Computed properties of Zr6Ti3VAg2 (I4mm)

This crystal was modelled from Zr3Ti2Ag (P4/mmm) by replacing 25% of the Ti by V in an ordered pattern.

Structure relaxed by PBEsol in our DFT code.

Computing times, on virtual CPUs of a shared AMD EPYC server
Method | k-points | One run
PBEsol (our DFT code) | 7×7×7 | 1.9 min on 2 CPUs
PBEsol+DMFT (w2dynamics) | 8×8×8 | not given
One run is the wall time to compute the 12-atom cell from scratch, at fixed geometry with those k-points, plus any analysis of its bands, orbitals and charges, which differs between methods. DMFT's k-points and times are for primitive cells, which can have fewer atoms, and one run covers its bands and all the iterations of its loop.

The density of states is a broadened average over interpolated bands, and can be 20% or more from the value at the Fermi level itself. Bulk Zr6Ti3VAg2 was computed with parallel spins. At its relaxed geometry under PBEsol, one antiparallel start ends within 15 meV per magnetic atom, so the true order is left open.

{"space_group": "I4mm (No. 107)", "abc_angstrom": [4.382, 4.382, 23.897], "angles": [90, 90, 90], "sites": [["V", "2a", 0, 0, 0.0837], ["Ti", "2a", 0, 0, 0.5827], ["Ti", "2a", 0, 0, 0.4183], ["Ti", "2a", 0, 0, 0.9183], ["Zr", "4b", 0, 0.5, 0.004], ["Zr", "4b", 0, 0.5, 0.1613], ["Zr", "4b", 0, 0.5, 0.3352], ["Ag", "2a", 0, 0, 0.2482], ["Ag", "2a", 0, 0, 0.7479]]}

Property | PBEsol
Formation energy (eV/atom) | 0.012
Spin moment per atom (μB) | 0.03
Volume per atom (Å³) | 19.12
Density of states within 0.4 eV of E_F (states/eV per atom) | 1.20

It has no band gap in PBEsol, and the states at the Fermi level are mainly Zr d and Ti d. r2SCAN-L in the program VASP has no result, as it failed a test of convergence. The hybrid HISS in our DFT code has no result, as its electronic state failed the program's own checks. Dynamical mean-field theory (PBEsol+DMFT in w2dynamics; U = 3.7 eV and J = 0.57 eV on Ti d; U = 4.9 eV and J = 0.64 eV on V d) describes the paramagnet at 600 K. Such results depend on U and J. The paramagnet is a Fermi liquid. It has a mass enhancement of 1.2 and unscreened d moments of up to 0.7 μB.

At 0 K, PBEsol finds a vibration that is very soft or unstable.